Relaxed structures: Ga2Al3N5

Films of Ga2Al3N5 were cut with (001), (010) or (100) faces. Each has the bulk's composition, and bare surfaces. Indices refer to the conventional cell of the ordered crystal (C2/m). On the cubic axes of the simpler crystal in which Al and Ga aren't told apart, (001) is of the type {210}, (010) is of the type {100} and (100) is of the type {310}. The in-plane lattice was held at the bulk's, and all atoms relaxed.

Ga2Al3N5 (C2/m), relaxed in r2SCAN+D3(BJ)-ATM:
{"group": "C2/m", "cell": {"a": 9.182, "b": 4.1, "c": 6.49, "beta": 134.97}, "sites": [["Al", "2a", 0, 0, 0], ["Al", "4i", 0.2022, 0, 0.6027], ["Ga", "4i", 0.0995, 0.5, 0.7979], ["N", "2b", 0, 0.5, 0], ["N", "4i", 0.0946, 0, 0.7909], ["N", "4i", 0.2092, 0.5, 0.6072]]}

The (001) surface of Ga2Al3N5 (C2/m), 9.2 Å film, relaxed in HSE06:
20
Lattice="4.1028 0 0 -2.0514 4.5935 0 0 0 21.2685" pbc="T T F"
N 2.051 1.011 6.498
Al 0 1.093 6.657
Ga 2.051 2.693 7.471
N 0 2.757 7.468
Al 0 4.556 8.197
N 2.051 4.553 8.223
N 2.051 1.822 9.326
Ga 0 1.858 9.303
N 0 3.738 10.158
Al 2.051 3.678 10.187
N 0 0.839 11.11
Al 2.051 0.9 11.082
N 2.051 2.755 11.942
Ga 0 2.72 11.965
N 2.051 0.025 13.045
Al 0 0.022 13.072
N 0 1.821 13.801
Ga 2.051 1.885 13.798
Al 0 3.484 14.611
N 2.051 3.567 14.771

The (001) surface of Ga2Al3N5 (C2/m), 9.2 Å film, relaxed in PBEsol:
20
Lattice="4.1154 0 0 -2.0577 4.6077 0 0 0 21.2685" pbc="T T F"
N 2.058 1.006 6.492
Al 0 1.085 6.642
Ga 2.058 2.701 7.454
N 0 2.763 7.457
Al 0 4.571 8.203
N 2.058 4.563 8.227
N 2.058 1.824 9.322
Ga 0 1.863 9.299
Al 2.058 3.688 10.177
N 0 3.751 10.155
N 0 0.841 11.113
Al 2.058 0.904 11.091
N 2.058 2.767 11.947
Ga 0 2.729 11.969
N 2.058 0.028 13.042
Al 0 0.021 13.066
N 0 1.828 13.811
Ga 2.058 1.891 13.815
Al 0 3.507 14.626
N 2.058 3.586 14.776

The (001) surface of Ga2Al3N5 (C2/m), 9.2 Å film, relaxed in r2SCAN:
20
Lattice="4.1077 0 0 -2.0539 4.601 0 0 0 21.2685" pbc="T T F"
N 2.054 1.011 6.495
Al 0 1.094 6.647
Ga 2.054 2.701 7.459
N 0 2.761 7.462
Al 0 4.561 8.192
N 2.054 4.563 8.222
N 2.054 1.828 9.323
Ga 0 1.861 9.3
N 0 3.745 10.157
Al 2.054 3.683 10.187
N 0 0.84 11.111
Al 2.054 0.902 11.081
N 2.054 2.757 11.946
Ga 0 2.724 11.968
N 2.054 0.022 13.047
Al 0 0.024 13.076
N 0 1.824 13.807
Ga 2.054 1.884 13.809
Al 0 3.492 14.622
N 2.054 3.574 14.774

The (001) surface of Ga2Al3N5 (C2/m), 9.2 Å film, relaxed in r2SCAN+D3(BJ)-ATM:
20
Lattice="4.0986 0 0 -2.0493 4.5888 0 0 0 21.2685" pbc="T T F"
N 2.049 1.007 6.499
Al 0 1.09 6.652
Ga 2.049 2.697 7.462
N 0 2.756 7.465
Al 0 4.552 8.203
N 2.049 4.553 8.231
N 2.049 1.822 9.324
Ga 0 1.856 9.302
N 0 3.735 10.157
Al 2.049 3.673 10.186
N 0 0.838 11.111
Al 2.049 0.9 11.083
N 2.049 2.751 11.944
Ga 0 2.717 11.966
N 2.049 0.02 13.038
Al 0 0.021 13.066
N 0 1.817 13.803
Ga 2.049 1.876 13.806
Al 0 3.483 14.617
N 2.049 3.566 14.769

The (010) surface of Ga2Al3N5 (C2/m), 8.2 Å film, relaxed in HSE06:
40
Lattice="6.4998 0.001 0 -0.0014 6.493 0 0 0 19.1731" pbc="T T F"
N 0 0 6.49
N 2.631 1.276 6.467
Ga 0.653 1.956 6.507
N 5.145 2.59 6.491
N 1.353 3.904 6.491
Ga 5.846 4.538 6.507
N 3.868 5.218 6.467
Al 4.554 0.644 6.583
Al 3.249 3.247 6.584
Al 1.944 5.85 6.583
Ga 2.593 1.296 8.543
Ga 3.906 5.198 8.543
Al 0 0 8.56
N 4.609 0.666 8.57
N 0.615 1.97 8.566
Al 5.202 2.604 8.56
N 3.249 3.247 8.571
Al 1.297 3.89 8.56
N 5.884 4.524 8.566
N 1.889 5.828 8.57
N 0 0 10.602
Al 4.547 0.644 10.613
N 2.634 1.277 10.607
Ga 0.657 1.951 10.631
N 5.14 2.582 10.603
Al 3.249 3.247 10.613
N 1.358 3.912 10.603
Ga 5.842 4.543 10.631
N 3.864 5.217 10.607
Al 1.951 5.85 10.613
Al 0 0 12.589
Al 5.195 2.604 12.59
Al 1.304 3.89 12.59
N 4.604 0.658 12.682
Ga 2.597 1.291 12.666
N 0.619 1.971 12.706
N 3.249 3.247 12.683
N 5.88 4.523 12.706
Ga 3.902 5.203 12.666
N 1.895 5.836 12.682

The (010) surface of Ga2Al3N5 (C2/m), 8.2 Å film, relaxed in PBEsol:
40
Lattice="6.5212 -0.0001 0 -0.0024 6.5138 0 0 0 19.1731" pbc="T T F"
N 0 0 6.484
N 2.64 1.28 6.456
Ga 0.654 1.966 6.495
N 5.162 2.596 6.485
N 1.356 3.917 6.485
Ga 5.865 4.548 6.495
N 3.879 5.233 6.456
Al 4.573 0.641 6.571
Al 3.259 3.257 6.572
Al 1.946 5.873 6.571
Ga 2.6 1.298 8.537
Ga 3.919 5.216 8.537
Al 0 0 8.559
N 4.624 0.669 8.567
N 0.616 1.975 8.564
Al 5.217 2.614 8.558
N 3.259 3.257 8.568
Al 1.301 3.9 8.558
N 5.903 4.538 8.564
N 1.894 5.845 8.567
N 0 0 10.606
Al 4.563 0.643 10.615
N 2.643 1.281 10.61
Ga 0.659 1.959 10.636
N 5.156 2.588 10.606
Al 3.259 3.257 10.615
N 1.362 3.926 10.606
Ga 5.859 4.555 10.636
N 3.875 5.232 10.61
Al 1.956 5.871 10.615
Al 0 0 12.602
Al 5.207 2.616 12.602
Al 1.311 3.898 12.602
N 4.618 0.661 12.688
Ga 2.605 1.291 12.678
N 0.62 1.977 12.717
N 3.259 3.257 12.689
N 5.899 4.537 12.717
Ga 3.913 5.223 12.678
N 1.901 5.853 12.688

The (010) surface of Ga2Al3N5 (C2/m), 8.2 Å film, relaxed in r2SCAN:
40
Lattice="6.5105 0.002 0 -0.0004 6.5013 0 0 0 19.1731" pbc="T T F"
N 0 0 6.488
N 2.636 1.278 6.463
Ga 0.654 1.961 6.496
N 5.154 2.593 6.489
N 1.356 3.91 6.489
Ga 5.856 4.543 6.496
N 3.874 5.225 6.463
Al 4.564 0.643 6.574
Al 3.255 3.252 6.575
Al 1.946 5.86 6.574
Ga 2.596 1.297 8.541
Ga 3.914 5.206 8.541
Al 0 0 8.56
N 4.618 0.668 8.567
N 0.616 1.973 8.564
Al 5.211 2.609 8.56
N 3.255 3.252 8.568
Al 1.299 3.895 8.56
N 5.895 4.53 8.564
N 1.892 5.835 8.567
N 0 0 10.606
Al 4.554 0.645 10.614
N 2.64 1.279 10.609
Ga 0.659 1.954 10.633
N 5.148 2.585 10.606
Al 3.255 3.252 10.613
N 1.362 3.918 10.606
Ga 5.851 4.549 10.633
N 3.871 5.225 10.609
Al 1.956 5.858 10.614
Al 0 0 12.599
Al 5.202 2.611 12.599
Al 1.308 3.893 12.599
N 4.612 0.661 12.684
Ga 2.601 1.291 12.677
N 0.619 1.974 12.71
N 3.255 3.252 12.686
N 5.891 4.53 12.71
Ga 3.909 5.212 12.677
N 1.898 5.843 12.684

The (010) surface of Ga2Al3N5 (C2/m), 8.2 Å film, relaxed in r2SCAN+D3(BJ)-ATM:
40
Lattice="6.4936 0.0002 0 -0.0021 6.4873 0 0 0 19.1731" pbc="T T F"
N 0 0 6.49
N 2.628 1.275 6.465
Ga 0.652 1.956 6.499
N 5.14 2.586 6.492
N 1.351 3.902 6.492
Ga 5.84 4.531 6.499
N 3.863 5.213 6.465
Al 4.552 0.64 6.576
Al 3.246 3.244 6.577
Al 1.94 5.847 6.576
Ga 2.589 1.294 8.542
Ga 3.903 5.194 8.542
Al 0 0 8.562
N 4.605 0.666 8.568
N 0.614 1.968 8.566
Al 5.197 2.602 8.561
N 3.246 3.244 8.569
Al 1.295 3.886 8.561
N 5.878 4.519 8.566
N 1.886 5.822 8.568
N 0 0 10.604
Al 4.543 0.642 10.612
N 2.632 1.276 10.608
Ga 0.657 1.95 10.631
N 5.134 2.578 10.605
Al 3.246 3.244 10.612
N 1.357 3.909 10.605
Ga 5.835 4.537 10.631
N 3.859 5.212 10.608
Al 1.949 5.845 10.612
Al 0 0 12.596
Al 5.188 2.604 12.597
Al 1.304 3.884 12.597
N 4.599 0.658 12.682
Ga 2.594 1.288 12.675
N 0.617 1.969 12.708
N 3.246 3.244 12.683
N 5.874 4.519 12.708
Ga 3.897 5.2 12.675
N 1.892 5.829 12.682

The (100) surface of Ga2Al3N5 (C2/m), 9.8 Å film, relaxed in HSE06:
30
Lattice="6.493 0 0 0 4.1028 0 0 0 22.2476" pbc="T T F"
N 6.13 0 6.408
Al 6.195 2.051 6.603
Ga 1.408 0 7.259
N 1.421 2.051 7.29
N 3.24 0 7.922
Al 3.202 2.051 7.989
Ga 5.201 0 8.235
N 5.185 2.051 8.273
N 0.649 0 9.238
Al 0.677 2.051 9.203
Al 2.619 0 9.845
N 2.596 2.051 9.814
N 4.53 0 10.498
Ga 4.545 2.051 10.47
Al 6.491 0 11.124
N 6.491 2.051 11.124
N 1.958 0 11.75
Ga 1.944 2.051 11.778
Al 3.869 0 12.403
N 3.892 2.051 12.433
N 5.839 0 13.009
Al 5.811 2.051 13.044
Ga 1.287 0 14.013
N 1.303 2.051 13.975
N 3.248 0 14.326
Al 3.286 2.051 14.259
Ga 5.08 0 14.988
N 5.067 2.051 14.958
Al 0.293 2.051 15.645
N 0.358 0 15.84

The (100) surface of Ga2Al3N5 (C2/m), 9.8 Å film, relaxed in PBEsol:
30
Lattice="6.5138 0 0 0 4.1154 0 0 0 22.2476" pbc="T T F"
N 6.143 0 6.404
Al 6.206 2.058 6.585
Ga 1.411 0 7.247
N 1.422 2.058 7.279
N 3.252 0 7.911
Al 3.216 2.058 7.973
Ga 5.221 0 8.243
N 5.203 2.058 8.273
N 0.654 0 9.235
Al 0.674 2.058 9.196
Al 2.627 0 9.839
N 2.603 2.058 9.811
N 4.546 0 10.492
Ga 4.557 2.058 10.465
Al 6.511 0 11.124
N 6.511 2.058 11.124
N 1.963 0 11.756
Ga 1.952 2.058 11.783
Al 3.882 0 12.408
N 3.907 2.058 12.436
N 5.855 0 13.013
Al 5.835 2.058 13.051
Ga 1.288 0 14.005
N 1.306 2.058 13.974
N 3.257 0 14.336
Al 3.293 2.058 14.275
Ga 5.098 0 15.001
N 5.087 2.058 14.968
Al 0.303 2.058 15.662
N 0.366 0 15.844

The (100) surface of Ga2Al3N5 (C2/m), 9.8 Å film, relaxed in r2SCAN:
30
Lattice="6.5013 0 0 0 4.1077 0 0 0 22.2476" pbc="T T F"
N 6.142 0 6.397
Al 6.207 2.054 6.585
Ga 1.418 0 7.243
N 1.426 2.054 7.281
N 3.25 0 7.916
Al 3.213 2.054 7.977
Ga 5.214 0 8.226
N 5.198 2.054 8.263
N 0.653 0 9.232
Al 0.678 2.054 9.196
Al 2.625 0 9.84
N 2.602 2.054 9.808
N 4.536 0 10.501
Ga 4.549 2.054 10.472
Al 6.499 0 11.124
N 6.499 2.054 11.124
N 1.961 0 11.746
Ga 1.947 2.054 11.776
Al 3.871 0 12.407
N 3.895 2.054 12.44
N 5.843 0 13.015
Al 5.819 2.054 13.051
Ga 1.283 0 14.022
N 1.298 2.054 13.984
N 3.246 0 14.331
Al 3.284 2.054 14.271
Ga 5.078 0 15.005
N 5.07 2.054 14.967
Al 0.289 2.054 15.663
N 0.355 0 15.851

The (100) surface of Ga2Al3N5 (C2/m), 9.8 Å film, relaxed in r2SCAN+D3(BJ)-ATM:
30
Lattice="6.4873 0 0 0 4.0986 0 0 0 22.2476" pbc="T T F"
N 6.12 0 6.408
Al 6.186 2.049 6.595
Ga 1.413 0 7.249
N 1.421 2.049 7.286
N 3.243 0 7.921
Al 3.205 2.049 7.982
Ga 5.201 0 8.243
N 5.188 2.049 8.279
N 0.652 0 9.237
Al 0.675 2.049 9.201
Al 2.617 0 9.843
N 2.595 2.049 9.811
N 4.526 0 10.499
Ga 4.54 2.049 10.47
Al 6.485 0 11.124
N 6.485 2.049 11.124
N 1.956 0 11.748
Ga 1.943 2.049 11.777
Al 3.865 0 12.404
N 3.888 2.049 12.436
N 5.831 0 13.01
Al 5.808 2.049 13.046
Ga 1.281 0 14.004
N 1.295 2.049 13.969
N 3.24 0 14.326
Al 3.277 2.049 14.265
Ga 5.07 0 14.999
N 5.062 2.049 14.961
Al 0.296 2.049 15.652
N 0.362 0 15.84
